Relaxed structures: Si2C3

In Si2C3, a fraction x of the Si atoms was replaced by Ge. Every composition used one cell of 10 atoms with 4 of these sites, and the atoms and the lattice relaxed.

Si2C3 (C2/m), relaxed in HSE12 (our DFT code):
{"group": "C2/m", "cell": {"a": 15.547, "b": 2.993, "c": 4.369, "beta": 106.15}, "sites": [["C", "4i", 0.0494, 0.5, 0.6369], ["C", "4i", 0.1532, 0.5, 0.5778], ["C", "4i", 0.2399, 0.5, 0.8804], ["Si", "4i", 0.0539, 0, 0.8821], ["Si", "4i", 0.1654, 0, 0.3254]]}

Si2C3 (C2/m), relaxed in rev-vdW-DF2 (CP2K):
{"group": "C2/m", "cell": {"a": 15.737, "b": 3.023, "c": 4.393, "beta": 106.06}, "sites": [["C", "4i", 0.0494, 0.5, 0.639], ["C", "4i", 0.1538, 0.5, 0.5757], ["C", "4i", 0.2402, 0.5, 0.8788], ["Si", "4i", 0.0537, 0, 0.8836], ["Si", "4i", 0.1651, 0, 0.3233]]}

Si3GeC6 (Cm), relaxed in HSE06 (our DFT code):
{"group": "Cm", "cell": {"a": 15.623, "b": 3.027, "c": 4.41, "beta": 106.29}, "sites": [["C", "2a", 0.0498, 0.5, 0.626], ["C", "2a", 0.1532, 0.5, 0.5759], ["C", "2a", 0.2396, 0.5, 0.8789], ["C", "2a", 0.2604, 0, 0.1208], ["C", "2a", 0.3469, 0, 0.4234], ["C", "2a", 0.4511, 0, 0.3608], ["Ge", "2a", 0.0539, 0, 0.8901], ["Si", "2a", 0.1676, 0, 0.3314], ["Si", "2a", 0.334, 0.5, 0.6738], ["Si", "2a", 0.4435, 0.5, 0.1188]]}

Si3GeC6 (Cm), relaxed in PBEsol (our DFT code):
{"group": "Cm", "cell": {"a": 15.593, "b": 3.029, "c": 4.425, "beta": 106.46}, "sites": [["C", "2a", 0.0496, 0.5, 0.474], ["C", "2a", 0.1526, 0.5, 0.7277], ["C", "2a", 0.2392, 0.5, 0.5995], ["C", "2a", 0.2607, 0, 0.4009], ["C", "2a", 0.3474, 0, 0.2732], ["C", "2a", 0.4515, 0, 0.5408], ["Ge", "2a", 0.054, 0, 0.2169], ["Si", "2a", 0.1682, 0, 0.003], ["Si", "2a", 0.3335, 0.5, 0.9955], ["Si", "2a", 0.4433, 0.5, 0.7685]]}

Si3GeC6 (Cm), relaxed in r2SCAN (our DFT code):
{"group": "Cm", "cell": {"a": 15.738, "b": 3.045, "c": 4.413, "beta": 106.17}, "sites": [["C", "2a", 0.0499, 0.5, 0.6277], ["C", "2a", 0.154, 0.5, 0.5741], ["C", "2a", 0.2397, 0.5, 0.8764], ["C", "2a", 0.26, 0, 0.1231], ["C", "2a", 0.3456, 0, 0.4251], ["C", "2a", 0.4516, 0, 0.359], ["Ge", "2a", 0.0538, 0, 0.8906], ["Si", "2a", 0.1671, 0, 0.3296], ["Si", "2a", 0.3344, 0.5, 0.6755], ["Si", "2a", 0.4438, 0.5, 0.1187]]}

SiGeC3 (Cm), unstable to distortion according to a learned potential, relaxed in HSE06 (our DFT code):
{"group": "Cm", "cell": {"a": 15.671, "b": 3.051, "c": 4.461, "beta": 106.28}, "sites": [["C", "2a", 0.049, 0.5, 0.471], ["C", "2a", 0.1518, 0.5, 0.7278], ["C", "2a", 0.2367, 0.5, 0.5909], ["C", "2a", 0.2592, 0, 0.3958], ["C", "2a", 0.3483, 0, 0.2856], ["C", "2a", 0.4507, 0, 0.544], ["Ge", "2a", 0.0548, 0, 0.2195], ["Ge", "2a", 0.3353, 0.5, 0.9943], ["Si", "2a", 0.1676, 0, 0.0007], ["Si", "2a", 0.4467, 0.5, 0.7705]]}

SiGeC3 (Cm), unstable to distortion according to a learned potential, relaxed in PBEsol (our DFT code):
{"group": "Cm", "cell": {"a": 15.622, "b": 3.053, "c": 4.475, "beta": 106.26}, "sites": [["C", "2a", 0.0487, 0.5, 0.4715], ["C", "2a", 0.1511, 0.5, 0.7252], ["C", "2a", 0.2362, 0.5, 0.5897], ["C", "2a", 0.2595, 0, 0.3966], ["C", "2a", 0.3489, 0, 0.2887], ["C", "2a", 0.451, 0, 0.5432], ["Ge", "2a", 0.055, 0, 0.2191], ["Ge", "2a", 0.3349, 0.5, 0.9952], ["Si", "2a", 0.1681, 0, 0.9998], ["Si", "2a", 0.4466, 0.5, 0.771]]}

SiGeC3 (Cm), unstable to distortion according to a learned potential, relaxed in r2SCAN (our DFT code):
{"group": "Cm", "cell": {"a": 15.774, "b": 3.07, "c": 4.464, "beta": 106.18}, "sites": [["C", "2a", 0.0493, 0.5, 0.454], ["C", "2a", 0.1525, 0.5, 0.7172], ["C", "2a", 0.241, 0.5, 0.6071], ["C", "2a", 0.2632, 0, 0.4064], ["C", "2a", 0.3474, 0, 0.2689], ["C", "2a", 0.451, 0, 0.5308], ["Ge", "2a", 0.1643, 0, 0.0067], ["Ge", "2a", 0.4453, 0.5, 0.7815], ["Si", "2a", 0.0531, 0, 0.229], ["Si", "2a", 0.3328, 0.5, 0.9984]]}

SiGeC3 (Cm), unstable to distortion according to a learned potential, relaxed in HSE12 (our DFT code):
{"group": "Cm", "cell": {"a": 15.655, "b": 3.046, "c": 4.451, "beta": 106.3}, "sites": [["C", "2a", 0.049, 0.5, 0.4709], ["C", "2a", 0.1518, 0.5, 0.7281], ["C", "2a", 0.2368, 0.5, 0.591], ["C", "2a", 0.2591, 0, 0.3961], ["C", "2a", 0.3483, 0, 0.2852], ["C", "2a", 0.4506, 0, 0.5438], ["Ge", "2a", 0.0548, 0, 0.2196], ["Ge", "2a", 0.3353, 0.5, 0.9942], ["Si", "2a", 0.1675, 0, 0.0009], ["Si", "2a", 0.4467, 0.5, 0.7703]]}

SiGeC3 (Cm), unstable to distortion according to a learned potential, relaxed in rev-vdW-DF2 (CP2K):
{"group": "Cm", "cell": {"a": 15.857, "b": 3.088, "c": 4.495, "beta": 106.18}, "sites": [["C", "2a", 0.049, 0.5, 0.4708], ["C", "2a", 0.1521, 0.5, 0.7304], ["C", "2a", 0.2363, 0.5, 0.5907], ["C", "2a", 0.2589, 0, 0.3928], ["C", "2a", 0.3481, 0, 0.2853], ["C", "2a", 0.4506, 0, 0.5467], ["Ge", "2a", 0.0549, 0, 0.2178], ["Ge", "2a", 0.3358, 0.5, 0.9929], ["Si", "2a", 0.1674, 0, 0.001], ["Si", "2a", 0.4469, 0.5, 0.7716]]}

SiGe3C6 (Cm), unstable to distortion according to a learned potential, relaxed in HSE06 (our DFT code):
{"group": "Cm", "cell": {"a": 15.703, "b": 3.078, "c": 4.514, "beta": 106.13}, "sites": [["C", "2a", 0.0491, 0.5, 0.4678], ["C", "2a", 0.1505, 0.5, 0.7131], ["C", "2a", 0.2379, 0.5, 0.5948], ["C", "2a", 0.2619, 0, 0.4048], ["C", "2a", 0.3497, 0, 0.2882], ["C", "2a", 0.4515, 0, 0.5464], ["Ge", "2a", 0.0516, 0, 0.218], ["Ge", "2a", 0.1664, 0, 0.0004], ["Ge", "2a", 0.3354, 0.5, 0.9975], ["Si", "2a", 0.4458, 0.5, 0.7689]]}

SiGe3C6 (Cm), unstable to distortion according to a learned potential, relaxed in PBEsol (our DFT code):
{"group": "Cm", "cell": {"a": 15.652, "b": 3.079, "c": 4.528, "beta": 106.12}, "sites": [["C", "2a", 0.0481, 0.5, 0.4543], ["C", "2a", 0.1496, 0.5, 0.7089], ["C", "2a", 0.2376, 0.5, 0.5939], ["C", "2a", 0.2625, 0, 0.4062], ["C", "2a", 0.3502, 0, 0.2898], ["C", "2a", 0.451, 0, 0.5314], ["Ge", "2a", 0.165, 0, 0.0017], ["Ge", "2a", 0.3331, 0.5, 0.0002], ["Ge", "2a", 0.4483, 0.5, 0.7826], ["Si", "2a", 0.0544, 0, 0.2309]]}

SiGe3C6 (Cm), unstable to distortion according to a learned potential, relaxed in r2SCAN (our DFT code):
{"group": "Cm", "cell": {"a": 15.796, "b": 3.096, "c": 4.518, "beta": 106.02}, "sites": [["C", "2a", 0.0484, 0.5, 0.4513], ["C", "2a", 0.1511, 0.5, 0.7146], ["C", "2a", 0.2382, 0.5, 0.5978], ["C", "2a", 0.2621, 0, 0.4028], ["C", "2a", 0.349, 0, 0.2848], ["C", "2a", 0.4505, 0, 0.5333], ["Ge", "2a", 0.1643, 0, 0.0035], ["Ge", "2a", 0.334, 0.5, 0.9988], ["Ge", "2a", 0.4485, 0.5, 0.7828], ["Si", "2a", 0.054, 0, 0.2303]]}

Ge2C3 (C2/m), unstable to distortion according to a learned potential, relaxed in HSE12 (our DFT code):
{"group": "C2/m", "cell": {"a": 15.729, "b": 3.107, "c": 4.541, "beta": 106.24}, "sites": [["C", "4i", 0.0488, 0.5, 0.4653], ["C", "4i", 0.15, 0.5, 0.7144], ["C", "4i", 0.2377, 0.5, 0.596], ["Ge", "4i", 0.0543, 0, 0.2248], ["Ge", "4i", 0.1667, 0, 0.0004]]}

Ge2C3 (C2/m), unstable to distortion according to a learned potential, relaxed in rev-vdW-DF2 (CP2K):
{"group": "C2/m", "cell": {"a": 15.919, "b": 3.168, "c": 4.608, "beta": 106.13}, "sites": [["C", "4i", 0.0486, 0.5, 0.4643], ["C", "4i", 0.1493, 0.5, 0.7126], ["C", "4i", 0.237, 0.5, 0.5972], ["Ge", "4i", 0.0542, 0, 0.2234], ["Ge", "4i", 0.1665, 0, 0.0004]]}
